Relaxed structures: Ti3Cu2Al

In Ti3Cu2Al, every Ti atom was replaced by Sc, Nb or Mo. Each began in the structure of Ti3Cu2Al, and the atoms and the lattice relaxed within its symmetry.

Ti3Cu2Al (P4/mmm), relaxed in LDA (Quantum ESPRESSO):
{"group": "P4/mmm", "cell": {"a": 2.742, "c": 11.093}, "sites": [["Al", "1d", 0.5, 0.5, 0.5], ["Cu", "2h", 0.5, 0.5, 0.1607], ["Ti", "1a", 0, 0, 0], ["Ti", "2g", 0, 0, 0.3219]]}

Ti3Cu2Al (P4/mmm), relaxed in r2SCAN-L (VASP):
{"group": "P4/mmm", "cell": {"a": 2.817, "c": 11.174}, "sites": [["Al", "1d", 0.5, 0.5, 0.5], ["Cu", "2h", 0.5, 0.5, 0.1605], ["Ti", "1a", 0, 0, 0], ["Ti", "2g", 0, 0, 0.3237]]}

Sc3Cu2Al (P4/mmm), relaxed in LDA (Quantum ESPRESSO):
{"group": "P4/mmm", "cell": {"a": 3.178, "c": 9.894}, "sites": [["Al", "1d", 0.5, 0.5, 0.5], ["Cu", "2h", 0.5, 0.5, 0.164], ["Sc", "1a", 0, 0, 0], ["Sc", "2g", 0, 0, 0.3181]]}

Sc3Cu2Al (P4/mmm), relaxed in r2SCAN-L (VASP):
{"group": "P4/mmm", "cell": {"a": 3.261, "c": 10.015}, "sites": [["Al", "1d", 0.5, 0.5, 0.5], ["Cu", "2h", 0.5, 0.5, 0.1659], ["Sc", "1a", 0, 0, 0], ["Sc", "2g", 0, 0, 0.3211]]}

Nb3Cu2Al (P4/mmm), relaxed in PBEsol (our DFT code):
{"group": "P4/mmm", "cell": {"a": 2.764, "c": 11.867}, "sites": [["Al", "1d", 0.5, 0.5, 0.5], ["Cu", "2h", 0.5, 0.5, 0.1623], ["Nb", "1a", 0, 0, 0], ["Nb", "2g", 0, 0, 0.3225]]}

Nb3Cu2Al (P4/mmm), relaxed in LDA (Quantum ESPRESSO):
{"group": "P4/mmm", "cell": {"a": 2.74, "c": 11.745}, "sites": [["Al", "1d", 0.5, 0.5, 0.5], ["Cu", "2h", 0.5, 0.5, 0.1621], ["Nb", "1a", 0, 0, 0], ["Nb", "2g", 0, 0, 0.3221]]}

Nb3Cu2Al (P4/mmm), relaxed in r2SCAN-L (VASP):
{"group": "P4/mmm", "cell": {"a": 2.788, "c": 11.982}, "sites": [["Al", "1d", 0.5, 0.5, 0.5], ["Cu", "2h", 0.5, 0.5, 0.163], ["Nb", "1a", 0, 0, 0], ["Nb", "2g", 0, 0, 0.3243]]}

Mo3Cu2Al (P4/mmm), relaxed in PBEsol (our DFT code):
{"group": "P4/mmm", "cell": {"a": 2.632, "c": 12.009}, "sites": [["Al", "1d", 0.5, 0.5, 0.5], ["Cu", "2h", 0.5, 0.5, 0.1647], ["Mo", "1a", 0, 0, 0], ["Mo", "2g", 0, 0, 0.3285]]}

Mo3Cu2Al (P4/mmm), relaxed in LDA (Quantum ESPRESSO):
{"group": "P4/mmm", "cell": {"a": 2.611, "c": 11.887}, "sites": [["Al", "1d", 0.5, 0.5, 0.5], ["Cu", "2h", 0.5, 0.5, 0.1645], ["Mo", "1a", 0, 0, 0], ["Mo", "2g", 0, 0, 0.3281]]}

Mo3Cu2Al (P4/mmm), relaxed in r2SCAN-L (VASP):
{"group": "P4/mmm", "cell": {"a": 2.655, "c": 12.131}, "sites": [["Al", "1d", 0.5, 0.5, 0.5], ["Cu", "2h", 0.5, 0.5, 0.1656], ["Mo", "1a", 0, 0, 0], ["Mo", "2g", 0, 0, 0.3302]]}

Sc3Cu2Al (P4/mmm), held on the lattice of Ti3Cu2Al, relaxed in r2SCAN (our DFT code):
{"group": "P4/mmm", "cell": {"a": 2.816, "c": 11.137}, "sites": [["Al", "1d", 0.5, 0.5, 0.5], ["Cu", "2h", 0.5, 0.5, 0.1568], ["Sc", "1a", 0, 0, 0], ["Sc", "2g", 0, 0, 0.317]]}

Sc3Cu2Al (P4/mmm), held on the lattice of Ti3Cu2Al, relaxed in PBEsol (our DFT code):
{"group": "P4/mmm", "cell": {"a": 2.788, "c": 11.128}, "sites": [["Al", "1d", 0.5, 0.5, 0.5], ["Cu", "2h", 0.5, 0.5, 0.1576], ["Sc", "1a", 0, 0, 0], ["Sc", "2g", 0, 0, 0.3179]]}

Sc3Cu2Al (P4/mmm), held on the lattice of Ti3Cu2Al, relaxed in LDA (Quantum ESPRESSO):
{"group": "P4/mmm", "cell": {"a": 2.742, "c": 11.092}, "sites": [["Al", "1d", 0.5, 0.5, 0.5], ["Cu", "2h", 0.5, 0.5, 0.1586], ["Sc", "1a", 0, 0, 0], ["Sc", "2g", 0, 0, 0.3187]]}

Sc3Cu2Al (P4/mmm), held on the lattice of Ti3Cu2Al, relaxed in r2SCAN-L (VASP):
{"group": "P4/mmm", "cell": {"a": 2.817, "c": 11.175}, "sites": [["Al", "1d", 0.5, 0.5, 0.5], ["Cu", "2h", 0.5, 0.5, 0.158], ["Sc", "1a", 0, 0, 0], ["Sc", "2g", 0, 0, 0.3195]]}
